Trigonal Li2CuHgSb2 from first principles

This crystal was modelled from LiZnSb (P63mc) by replacing Zn by Hg, then making a 1 + 1 superlattice of Hg and Cu (0001) planes (on the ordered crystal's own axes).

Method
Structure relaxed by PBEsol in the program VASP. Relaxed separately: the machine-learned potential SevenNet-0 and rSCAN (GPAW).

Computing times, on virtual CPUs of a shared server
Method | k-points | One run
PBEsol (VASP) | 10×10×5 | not given
rSCAN (GPAW) | 10×10×5 | 2.3 min on 6 CPUs
SevenNet-0 | n/a | under 1 s on 1 CPU
One run is the wall time to compute the 6-atom cell from scratch, at fixed geometry with those k-points, plus any analysis of its bands, orbitals and charges, which differs between methods.

The density of states is a broadened average over interpolated bands, and can be 20% or more from the value at the Fermi level itself. PBEsol: This metal's shear constants change too much with the k-mesh or smearing to give.

Structure
data_Li2CuHgSb2
_symmetry_space_group_name_H-M 'P3m1'
_symmetry_Int_Tables_number 156
_cell_length_a 4.386
_cell_length_b 4.386
_cell_length_c 7.305
_cell_angle_alpha 90
_cell_angle_beta 90
_cell_angle_gamma 120
loop_
_atom_site_label
_atom_site_fract_x
_atom_site_fract_y
_atom_site_fract_z
Li1 0 0 0.209
Li2 0 0 0.6405
Cu1 0.3333 0.6667 0.5051
Hg1 0.6667 0.3333 0.0287
Sb1 0.6667 0.3333 0.418
Sb2 0.3333 0.6667 0.8606

Stability
At 0 K, local-orbital PBE+D3(BJ) in the program CP2K finds no imaginary vibration at the zone centre.

Properties
Property | PBEsol | SevenNet-0 | rSCAN
Formation energy (eV/atom) | −0.303 | −0.304 | −0.319
Volume per atom (Å³) | 20.28 | 21.23 | 20.94
Bulk modulus (GPa) | 56 | 52 | n/a
Density of states within 0.4 eV of E_F (states/eV per atom) | 0.28 | n/a | 0.28
Shear modulus (GPa) | n/a | 10 | n/a

It has no band gap in PBEsol.